Computed properties of Li3Cu5O4 (C2)

Li3Cu5O4 was derived from In3Cu5O4 (C2; itself made from Cu2O by substitution) by replacing In by Li.

VASP relaxed the cell in r2SCAN, with PBE PAW potentials (Li_sv, O, Cu), a 520 eV cutoff, Gaussian smearing of 0.02 eV. That geometry also served for the hybrid HSE06 (VASP). A copy was also relaxed with PBEsol (VASP).

Computing times, on virtual CPUs of a shared Intel Xeon server
Method | k-points | One run
r2SCAN (VASP) | 5×5×3 | 5.8 min on 2 CPUs
PBEsol (VASP) | 5×5×3 | 2.8 min on 1 CPU
mBJ (VASP) | 5×5×3 | 29 min on 1 CPU
HSE06 (VASP) | 3×3×2 | 2.2 min on 8 CPUs
One run is the wall time to compute the 12-atom cell from scratch, at fixed geometry with those k-points, plus any analysis of its bands, orbitals and charges, which differs between methods.

The cell's proportions changed by 24% as it relaxed.

Property | r2SCAN | HSE06 | PBEsol
Band gap (eV) | 1.64 | 2.78 | 1.43
Formation energy (eV/atom) | −1.026 | n/a | −0.928
Volume per atom (Å³) | 12.45 | n/a | 12.35
Harmonic-mean electron mass (m_e) | 2.222 | n/a | n/a
Harmonic-mean hole mass (m_e) | 1.10 | n/a | n/a

In r2SCAN the gap is direct; the valence edge is mainly Cu d; the conduction edge is mainly Cu d. mBJ in the program VASP disagrees on the harmonic-mean hole mass, giving 1.44 m_e.

At 0 K, the machine-learned potential MACE-MPA-0 finds no imaginary vibration in a supercell of 48 atoms.

data_Li3Cu5O4
_symmetry_space_group_name_H-M 'C2'
_symmetry_Int_Tables_number 5
_cell_length_a 5.986
_cell_length_b 6.053
_cell_length_c 8.249
_cell_angle_alpha 90
_cell_angle_beta 91.91
_cell_angle_gamma 90
loop_
_atom_site_label
_atom_site_fract_x
_atom_site_fract_y
_atom_site_fract_z
O1 0.257 0.7502 0.1237
O2 0.2436 0.2481 0.3691
Cu1 0.2498 0.0092 0.7448
Cu2 0 0.7485 0
Cu3 0 0.2397 0.5
Cu4 0 0.7481 0.5
Li1 0 0.2777 0
Li2 0.2429 0.4855 0.7398